Relaxed structures: GeSiCSn

Hydrostatic pressure was applied to GeSiCSn. The atoms and the lattice relaxed at each pressure.

GeSiCSn (P3m1), unstable to distortion according to a learned potential, relaxed in rev-vdW-DF2 (VASP):
{"group": "P3m1", "cell": {"a": 3.352, "c": 15.179}, "sites": [["C", "1b", "1/3", "2/3", 0.9069], ["C", "1c", "2/3", "1/3", 0.747], ["Ge", "1b", "1/3", "2/3", 0.3906], ["Ge", "1c", "2/3", "1/3", 0.1377], ["Si", "1b", "1/3", "2/3", 0.228], ["Si", "1b", "1/3", "2/3", 0.7818], ["Sn", "1c", "2/3", "1/3", 0.5961], ["Sn", "1c", "2/3", "1/3", 0.9618]]}

GeSiCSn (P3m1), at 1 GPa, relaxed in rev-vdW-DF2 (VASP):
{"group": "P3m1", "cell": {"a": 3.338, "c": 15.072}, "sites": [["C", "1b", "1/3", "2/3", 0.9065], ["C", "1c", "2/3", "1/3", 0.7458], ["Ge", "1b", "1/3", "2/3", 0.3929], ["Ge", "1c", "2/3", "1/3", 0.1384], ["Si", "1b", "1/3", "2/3", 0.2295], ["Si", "1b", "1/3", "2/3", 0.7807], ["Sn", "1c", "2/3", "1/3", 0.5941], ["Sn", "1c", "2/3", "1/3", 0.962]]}

GeSiCSn (P3m1), at 2 GPa, relaxed in rev-vdW-DF2 (VASP):
{"group": "P3m1", "cell": {"a": 3.325, "c": 14.994}, "sites": [["C", "1b", "1/3", "2/3", 0.9061], ["C", "1c", "2/3", "1/3", 0.745], ["Ge", "1b", "1/3", "2/3", 0.3945], ["Ge", "1c", "2/3", "1/3", 0.1388], ["Si", "1b", "1/3", "2/3", 0.2306], ["Si", "1b", "1/3", "2/3", 0.78], ["Sn", "1c", "2/3", "1/3", 0.5929], ["Sn", "1c", "2/3", "1/3", 0.9622]]}

GeSiCSn (P3m1), at 3 GPa, relaxed in rev-vdW-DF2 (VASP):
{"group": "P3m1", "cell": {"a": 3.313, "c": 14.92}, "sites": [["C", "1b", "1/3", "2/3", 0.9058], ["C", "1c", "2/3", "1/3", 0.7442], ["Ge", "1b", "1/3", "2/3", 0.3958], ["Ge", "1c", "2/3", "1/3", 0.1392], ["Si", "1b", "1/3", "2/3", 0.2316], ["Si", "1b", "1/3", "2/3", 0.7793], ["Sn", "1c", "2/3", "1/3", 0.5917], ["Sn", "1c", "2/3", "1/3", 0.9624]]}
